Monoclinic SbGa3PAs3 from first principles

This crystal was derived from InGa3PAs3 (Pm; itself made from GaAs by substitution) by replacing In by Sb.

The geometry is from PBEsol (VASP, 450 eV cutoff) under symmetry constraints.

Computing times, on virtual CPUs of a shared server
Method | k-points | One run
PBEsol (VASP) | 6×10×6 | not given
rSCAN (GPAW) | 6×10×6 | 8.3 min on 8 CPUs
One run is the wall time to compute the 8-atom cell from scratch, at fixed geometry with those k-points, plus any analysis of its bands, orbitals and charges, which differs between methods.

The cell's proportions changed by 31% as it relaxed. The density of states is a broadened average over interpolated bands, and can be 20% or more from the value at the Fermi level itself. The formation energy's elemental references include orthorhombic P.

The crystal is monoclinic (Pm). Its primitive cell in POSCAR format:
SbGa3PAs3
1.0
0 6.6844 -0.8896
3.9774 0 0
0 -1.3862 -6.656
P Ga As Sb
1 3 3 1
Direct
0.8427 0 0.5753
0.9933 0.5 0.4623
0.5063 0.5 0.0346
0.496 0 0.5418
0.3428 0.5 0.6779
0.3835 0 0.1949
0.8773 0.5 0.0974
0.058 0 0.9159

Property | PBEsol
Formation energy (eV/atom) | −0.099
Volume per atom (Å³) | 22.73
Density of states at E_F (states/eV per atom) | 0.17

It has no band gap in PBEsol. The machine-learned potential SevenNet-l3i5 has no result, as it relaxes the crystal to another structure.